Crystal record: NaAl2TaO6 (R-3)

This crystal was modelled from LiLa2TaO6 (R-3) by replacing La by Al, then replacing Li by Na.

VASP relaxed the cell in HSE06, with PBE PAW potentials (O, Na_pv, Al, Ta_pv), a 520 eV cutoff, Gaussian smearing of 0.02 eV, 25% exact exchange screened at 0.2 1/Å, and energies, forces and stresses corrected to twice the k-points along each axis by r2SCAN's change. That geometry also served for RPA@r2SCAN (VASP). A copy was also relaxed with r2SCAN (VASP).

Computing times, on virtual CPUs of a shared Intel Xeon server
Method | k-points | One run
HSE06 (VASP) | 3×3×3 | 5.2 min on 6 CPUs
r2SCAN (VASP) | 7×7×7 | 3.1 min on 2 CPUs
SCAN (VASP) | 7×7×7 | 6.9 min on 1 CPU
RPA@r2SCAN (VASP) | n/a | 45 min on 16 CPUs
HSE06+BSE (VASP) | 5×5×5 | 12 min on 16 CPUs
One run is the wall time to compute the 10-atom cell from scratch, at fixed geometry with those k-points, plus any analysis of its bands, orbitals and charges, which differs between methods. Semilocal runs correct the energies, forces and stresses of HSE06 (VASP) for a coarse k-mesh, and a single run's time leaves them out. The time of a method with +BSE in its name includes its semilocal bands and screening, but not the run whose gap it borrows. The RPA's time for a cell covers about twenty starts of its program, on the primitive cell and several k-meshes, which count as one run.

The RPA's numerical error is about 5 meV per atom in a crystal with a clear gap and 15 in one without, or at times three times that, so it doesn't resolve smaller differences. The HSE06 k-mesh is coarse, which can put its gap about 0.05 eV off.

The crystal is trigonal (R-3). Its primitive cell in fractional coordinates:
a, b, c = 5.631, 5.631, 5.631 Å; α, β, γ = 54.27°, 54.27°, 54.27°
Na 0 0 0
O 0.3248 0.5406 0.904
O 0.6752 0.4594 0.096
O 0.904 0.3248 0.5406
O 0.096 0.6752 0.4594
O 0.5406 0.904 0.3248
O 0.4594 0.096 0.6752
Al 0.3075 0.3075 0.3075
Al 0.6925 0.6925 0.6925
Ta 0.5 0.5 0.5

Property | Method and value
Band gap (eV) | HSE06 gives 6.11, r2SCAN gives 4.94
Formation energy (eV/atom) | HSE06 gives −2.815, r2SCAN gives −2.978, RPA@r2SCAN gives −2.954
Volume per atom (Å³) | HSE06 gives 10.93, r2SCAN gives 10.91
Harmonic-mean hole mass (m_e) | HSE06 gives 2.33, r2SCAN gives 2.40

In HSE06 the gap is indirect. Excitons were added by the Bethe-Salpeter equation (HSE06+BSE, in VASP), on PBEsol bands moved rigidly to the gap of HSE06. In tests, such excitons' binding energies lay up to 35% above those of published calculations. The ions are held still. In a polar crystal their screening weakens the real binding, at times severalfold if it is well under 1 eV. The equation's k-mesh and limited bands can put its refractive index 5% off, or 10% near the absorption edge. HSE06's gap is often 1 to 3 eV too narrow in a wide-gap crystal, and about 1 eV in a thin film, which puts the excitons too low by as much, and an index up to 15% too high. In HSE06+BSE, the lowest direct exciton's binding energy is 1.46 eV, the lowest bright exciton's energy is 4.92 eV and the mean refractive index at 589 nm is 2.03. The binding energy counts from the smallest direct gap, and that exciton is dark or weak.

At 0 K, the machine-learned potential MACE-MPA-0 finds it unstable, with imaginary vibration in a supercell of 80 atoms (down to 47i cm⁻¹).